Relaxed structures: Ni2InTaO6

In Ni2InTaO6, one O atom in 24 (site 1 of 2) was replaced by N, S or Se. All runs used one cell of 40 atoms, in which the atoms and the lattice relaxed.

Ni2InTaO6 (R3), spin-polarized, relaxed in HSE06:
{"group": "R3", "cell": {"a": 5.202, "c": 14.151}, "sites": [["In", "3a", 0, 0, 0.2924], ["Ni", "3a", 0, 0, 0.5002], ["Ni", "3a", 0, 0, 0.999], ["O", "9b", 0.008, 0.3564, 0.0684], ["O", "9b", 0.0469, 0.6767, 0.5631], ["Ta", "3a", 0, 0, 0.7973]]}

Ni2InTaO6 (R3), spin-polarized, relaxed in PBEsol:
{"group": "R3", "cell": {"a": 5.15, "c": 14.139}, "sites": [["In", "3a", 0, 0, 0.2926], ["Ni", "3a", 0, 0, 0.4968], ["Ni", "3a", 0, 0, 0.997], ["O", "9b", 0.0055, 0.3229, 0.4022], ["O", "9b", 0.0509, 0.6876, 0.5644], ["Ta", "3a", 0, 0, 0.7973]]}

Ni2InTaO6 (R3), spin-polarized, relaxed in r2SCAN:
{"group": "R3", "cell": {"a": 5.192, "c": 14.147}, "sites": [["In", "3a", 0, 0, 0.2925], ["Ni", "3a", 0, 0, 0.4993], ["Ni", "3a", 0, 0, 0.9985], ["O", "9b", 0.009, 0.3541, 0.0684], ["O", "9b", 0.0482, 0.6804, 0.5636], ["Ta", "3a", 0, 0, 0.797]]}

N substituting for O (site 1 of 2) in Ni2InTaO6 (R3), 1 in 24, spin-polarized, relaxed in HSE06:
40
Lattice="0.0041 5.9819 4.7217 -5.1965 2.9886 -4.7231 -5.2306 -3.0129 4.7451" pbc="T T T"
O -4.416 1.263 -1.461
O -7.091 3.144 -1.488
O -4.106 4.535 -1.466
In -5.213 2.99 -0.592
O -8.59 -0.065 0.985
O -3.382 -0.023 0.989
O -6.105 1.581 0.97
O -0.854 1.607 0.967
O -8.757 2.904 1.014
O -3.559 2.931 0.954
O -5.976 4.419 0.975
O -3.491 6.079 0.974
O -6.149 7.394 0.968
Ta -2.58 1.528 1.83
Ta -5.211 5.957 1.85
Ta -7.814 1.467 1.868
Ni -5.196 2.942 2.358
Ni -10.406 2.98 2.391
Ni -2.61 7.466 2.362
O -1.785 2.788 3.244
O -4.428 -1.711 3.28
O -7.137 0.13 3.284
N -4.128 1.546 3.304
O -6.988 2.749 3.276
O -9.686 4.637 3.283
O -4.484 4.604 3.255
O -6.72 6.004 3.258
O -1.51 6.033 3.271
In -5.255 -0.008 4.183
In -7.804 4.462 4.16
In -2.598 4.485 4.154
Ni -7.832 1.481 4.728
Ni -2.661 1.472 4.679
Ni -10.412 5.954 4.73
Ni -5.209 5.965 4.716
O -6.017 1.452 5.749
O -3.51 3.094 5.708
O -6.17 4.408 5.71
Ta -5.219 2.985 6.603
Ni -2.621 4.474 7.093

N substituting for O (site 1 of 2) in Ni2InTaO6 (R3), 1 in 24, spin-polarized, relaxed in PBEsol:
40
Lattice="0.0209 5.9533 4.7287 -5.1396 2.9391 -4.704 -5.1487 -2.9685 4.6953" pbc="T T T"
O -4.33 1.236 -1.451
O -7.05 3.073 -1.455
O -4.052 4.549 -1.424
In -5.154 2.966 -0.581
O -3.367 -0.065 0.934
O -8.516 -0.068 0.956
O -5.968 1.535 0.984
O -0.802 1.592 0.988
O -8.61 2.939 0.991
O -3.517 2.954 0.969
O -5.925 4.358 1.013
O -3.399 5.997 1
O -6.047 7.382 0.985
Ta -7.717 1.452 1.833
Ta -2.594 1.469 1.819
Ta -5.139 5.918 1.855
Ni -5.082 2.93 2.349
O -1.693 2.743 3.244
O -4.314 -1.711 3.256
O -7.08 0.105 3.269
N -4.064 1.629 3.265
O -6.817 2.701 3.275
O -9.595 4.564 3.286
O -4.455 4.565 3.283
O -6.635 6.013 3.284
O -1.485 6.054 3.303
In -5.15 0.029 4.108
In -7.691 4.416 4.134
In -2.535 4.443 4.124
Ni -2.644 1.527 4.614
Ni -7.702 1.477 4.675
Ni -5.13 5.93 4.679
O -5.964 1.46 5.727
O -3.388 3.057 5.708
O -6.061 4.433 5.691
Ta -5.127 2.977 6.575
Ni -5.123 0.018 6.999
Ni -7.712 4.45 7.028
Ni -2.561 4.465 7.028
Ni -5.127 3.004 9.391

N substituting for O (site 1 of 2) in Ni2InTaO6 (R3), 1 in 24, spin-polarized, relaxed in r2SCAN:
40
Lattice="0.0144 5.9869 4.7327 -5.1794 2.9657 -4.7133 -5.2009 -2.9948 4.7185" pbc="T T T"
O -4.387 1.249 -1.458
O -7.087 3.115 -1.466
O -4.086 4.545 -1.444
In -5.197 2.983 -0.589
O -3.368 -0.049 0.949
O -8.563 -0.063 0.967
O -6.05 1.57 0.977
O -0.839 1.612 0.977
O -8.706 2.928 0.999
O -3.555 2.945 0.963
O -5.954 4.387 1.011
O -3.453 6.056 0.988
O -6.107 7.397 0.984
Ta -7.784 1.465 1.847
Ta -2.605 1.497 1.831
Ta -5.181 5.95 1.858
Ni -5.147 2.943 2.357
Ni -2.588 7.463 2.366
O -4.386 -1.71 3.265
O -7.118 0.125 3.274
N -4.117 1.605 3.267
O -6.913 2.738 3.273
O -1.745 2.778 3.253
O -9.654 4.616 3.288
O -4.469 4.589 3.268
O -6.686 6.017 3.278
O -1.497 6.054 3.29
In -5.209 0.018 4.14
In -2.567 4.477 4.147
In -7.762 4.45 4.153
Ni -5.197 -2.981 4.704
Ni -7.781 1.484 4.709
Ni -2.675 1.524 4.651
Ni -5.177 5.963 4.714
O -5.996 1.468 5.735
O -3.452 3.096 5.722
O -6.128 4.431 5.705
Ta -5.182 2.99 6.593
Ni -5.183 0.009 7.064
Ni -2.594 4.483 7.079

S substituting for O (site 1 of 2) in Ni2InTaO6 (R3), 1 in 24, spin-polarized, relaxed in HSE06:
40
Lattice="-0.0206 6.0307 4.7265 -5.2361 3.0505 -4.7483 -5.2867 -3.0559 4.8003" pbc="T T T"
Ni -7.886 1.524 -2.33
O -4.448 1.333 -1.479
O -7.143 3.22 -1.488
O -4.146 4.58 -1.483
In -5.248 3.049 -0.601
Ni -5.254 0.016 0.003
Ni -7.831 4.526 0.066
O -3.519 2.92 0.909
O -8.654 -0.078 1.012
O -3.39 -0.022 0.964
O -0.819 1.528 0.993
O -6.21 1.655 0.961
O -8.852 2.903 1.045
O -6.008 4.541 0.951
O -3.535 6.163 0.959
O -6.224 7.487 0.952
Ta -2.566 1.508 1.786
Ta -7.897 1.486 1.894
Ta -5.238 6.104 1.856
Ni -5.437 3.186 2.321
Ni -10.498 3.008 2.453
O -1.807 2.794 3.248
O -4.451 -1.833 3.335
O -7.229 0.126 3.31
O -7.171 2.824 3.285
O -9.791 4.669 3.3
O -4.535 4.756 3.26
O -6.78 6.083 3.267
O -1.529 6.086 3.267
S -4.364 1.669 3.448
In -2.642 4.502 4.138
In -7.896 4.556 4.185
In -5.404 -0.25 4.263
Ni -10.509 5.937 4.747
Ni -7.913 1.496 4.762
O -6.224 4.422 5.74
O -6.115 1.427 5.845
O -3.531 3.143 5.811
Ta -5.291 2.97 6.624
Ni -7.924 4.482 7.138

S substituting for O (site 1 of 2) in Ni2InTaO6 (R3), 1 in 24, spin-polarized, relaxed in PBEsol:
40
Lattice="-0.012 5.9726 4.7261 -5.1894 3.0123 -4.746 -5.211 -3.0109 4.7707" pbc="T T T"
O -4.348 1.298 -1.464
O -7.118 3.163 -1.469
O -4.11 4.585 -1.475
In -5.195 3.015 -0.615
Ni -7.756 4.479 0.024
O -3.484 2.937 0.917
O -5.964 4.503 0.926
O -3.451 6.068 0.95
O -8.591 -0.075 0.993
O -3.406 -0.028 0.979
O -0.779 1.483 1.011
O -6.088 1.615 0.955
O -8.73 2.932 1.011
O -6.148 7.46 0.963
Ta -2.546 1.495 1.784
Ta -5.172 6.03 1.838
Ta -7.802 1.485 1.865
Ni -5.341 3.12 2.247
Ni -10.39 2.981 2.363
O -4.336 -1.832 3.326
O -7.174 0.106 3.291
O -1.738 2.747 3.267
O -7.028 2.782 3.277
O -9.719 4.59 3.289
O -4.517 4.68 3.264
O -6.702 6.079 3.272
O -1.513 6.074 3.292
S -4.303 1.754 3.494
In -2.609 4.455 4.149
In -5.323 -0.238 4.218
In -7.798 4.516 4.157
Ni -7.808 1.488 4.702
Ni -10.381 5.891 4.699
Ni -5.204 5.997 4.685
O -6.128 4.427 5.724
O -6.086 1.407 5.835
O -3.433 3.087 5.822
Ta -5.228 2.945 6.599
Ni -7.818 4.446 7.06
Ni -2.613 4.47 7.086

S substituting for O (site 1 of 2) in Ni2InTaO6 (R3), 1 in 24, spin-polarized, relaxed in r2SCAN:
40
Lattice="-0.0189 6.0177 4.7255 -5.2266 3.0434 -4.7485 -5.271 -3.0472 4.7947" pbc="T T T"
Ni -7.864 1.521 -2.344
O -4.42 1.324 -1.474
O -7.143 3.204 -1.481
O -4.139 4.589 -1.48
In -5.237 3.042 -0.604
Ni -5.241 0.019 -0.009
Ni -7.822 4.516 0.052
O -3.512 2.932 0.908
O -6.004 4.533 0.941
O -8.647 -0.078 1.01
O -3.398 -0.027 0.964
O -0.807 1.51 1.004
O -6.181 1.644 0.954
O -8.828 2.915 1.034
O -3.511 6.14 0.953
O -6.208 7.488 0.954
Ta -2.565 1.503 1.784
Ta -5.224 6.086 1.846
Ta -7.876 1.487 1.884
Ni -5.412 3.168 2.299
Ni -10.479 3.001 2.432
O -4.42 -1.834 3.338
O -7.219 0.121 3.308
O -7.135 2.817 3.281
O -1.785 2.782 3.257
O -9.782 4.647 3.301
O -4.535 4.736 3.26
O -6.765 6.088 3.269
O -1.527 6.09 3.274
S -4.355 1.691 3.454
In -2.635 4.492 4.144
In -7.876 4.547 4.181
In -5.387 -0.248 4.264
Ni -7.891 1.495 4.747
Ni -10.484 5.928 4.737
O -6.202 4.428 5.735
O -6.115 1.417 5.844
O -3.506 3.126 5.815
Ta -5.278 2.964 6.617
Ni -7.902 4.474 7.121

Se substituting for O (site 1 of 2) in Ni2InTaO6 (R3), 1 in 24, spin-polarized, relaxed in HSE06:
40
Lattice="-0.0227 6.0414 4.7303 -5.2604 3.069 -4.7666 -5.3068 -3.0697 4.8167" pbc="T T T"
Ni -7.914 1.535 -2.331
O -4.465 1.347 -1.488
O -7.168 3.239 -1.499
O -4.164 4.596 -1.496
In -5.267 3.065 -0.619
Ni -5.273 0.021 0
Ni -7.834 4.538 0.079
O -3.502 2.911 0.879
O -6.015 4.579 0.925
O -6.247 7.51 0.942
O -8.685 -0.084 1.008
O -3.397 -0.019 0.959
O -0.803 1.508 1.012
O -6.251 1.678 0.954
O -3.549 6.186 0.952
O -8.89 2.902 1.051
Ta -2.567 1.512 1.773
Ta -7.94 1.491 1.89
Ta -5.25 6.14 1.852
Ni -5.526 3.248 2.302
Ni -10.542 3.016 2.454
O -1.817 2.801 3.246
O -7.279 0.121 3.309
O -7.227 2.84 3.285
O -9.833 4.675 3.298
O -4.55 4.783 3.252
O -6.799 6.096 3.265
O -1.528 6.113 3.277
O -4.456 -1.87 3.354
Se -4.438 1.694 3.498
In -2.649 4.515 4.137
In -7.933 4.577 4.185
In -5.475 -0.332 4.263
Ni -10.545 5.929 4.749
Ni -7.945 1.498 4.767
O -3.532 3.158 5.847
O -6.242 4.424 5.751
O -6.164 1.429 5.893
Ta -5.31 2.966 6.634
Ni -7.957 4.485 7.141

Se substituting for O (site 1 of 2) in Ni2InTaO6 (R3), 1 in 24, spin-polarized, relaxed in PBEsol:
40
Lattice="0.0147 5.985 4.7139 -5.2239 3.028 -4.7757 -5.207 -3.0358 4.752" pbc="T T T"
O -4.357 1.303 -1.488
O -7.144 3.179 -1.498
O -4.127 4.609 -1.512
In -5.206 3.026 -0.673
Ni -7.749 4.481 0.029
O -8.601 -0.092 0.938
O -6.102 1.623 0.91
O -3.491 2.934 0.905
O -5.94 4.544 0.853
O -3.436 6.097 0.905
O -6.133 7.488 0.928
O -3.409 -0.017 0.985
O -0.788 1.468 1.025
O -8.758 2.92 0.962
Ta -7.827 1.485 1.805
Ta -2.553 1.51 1.799
Ta -5.157 6.05 1.797
Ni -5.359 3.163 2.157
Ni -7.783 7.497 2.301
O -7.221 0.089 3.24
O -7.045 2.786 3.209
O -9.728 4.581 3.213
O -4.478 4.702 3.214
O -6.679 6.083 3.233
O -4.315 -1.896 3.288
O -1.75 2.752 3.281
O -1.468 6.127 3.278
Se -4.409 1.797 3.607
In -5.393 -0.364 4.144
In -7.801 4.521 4.089
In -2.567 4.501 4.135
Ni -10.367 5.875 4.634
Ni -5.181 6.005 4.648
Ni -7.816 1.475 4.663
O -6.096 4.407 5.677
O -3.35 3.099 5.834
O -6.152 1.376 5.892
Ta -5.198 2.91 6.528
Ni -7.803 4.438 6.992
Ni -5.204 -0.055 7.082

Se substituting for O (site 1 of 2) in Ni2InTaO6 (R3), 1 in 24, spin-polarized, relaxed in r2SCAN:
40
Lattice="-0.0187 6.028 4.7283 -5.2517 3.0616 -4.7683 -5.2883 -3.0614 4.8084" pbc="T T T"
Ni -7.89 1.53 -2.347
O -4.435 1.339 -1.485
O -7.169 3.223 -1.494
O -4.157 4.606 -1.496
In -5.256 3.058 -0.625
Ni -5.259 0.024 -0.015
Ni -7.822 4.527 0.066
O -6.221 1.666 0.94
O -3.5 2.924 0.882
O -6.005 4.575 0.907
O -3.521 6.163 0.941
O -6.23 7.511 0.944
O -8.675 -0.085 1.003
O -3.405 -0.024 0.958
O -0.792 1.488 1.027
O -8.867 2.913 1.032
Ta -2.568 1.506 1.772
Ta -5.233 6.121 1.837
Ta -7.917 1.494 1.874
Ni -5.494 3.231 2.268
Ni -10.524 3.007 2.429
O -4.545 4.763 3.248
O -7.267 0.116 3.304
O -7.188 2.832 3.273
O -1.796 2.787 3.259
O -9.821 4.651 3.293
O -6.781 6.1 3.263
O -1.522 6.119 3.284
O -4.422 -1.874 3.353
Se -4.431 1.715 3.506
In -2.638 4.506 4.143
In -7.908 4.567 4.176
In -5.457 -0.334 4.262
Ni -7.921 1.495 4.749
Ni -10.514 5.919 4.736
O -6.214 4.426 5.741
O -6.164 1.415 5.893
O -3.499 3.138 5.85
Ta -5.292 2.956 6.623
Ni -7.929 4.476 7.119
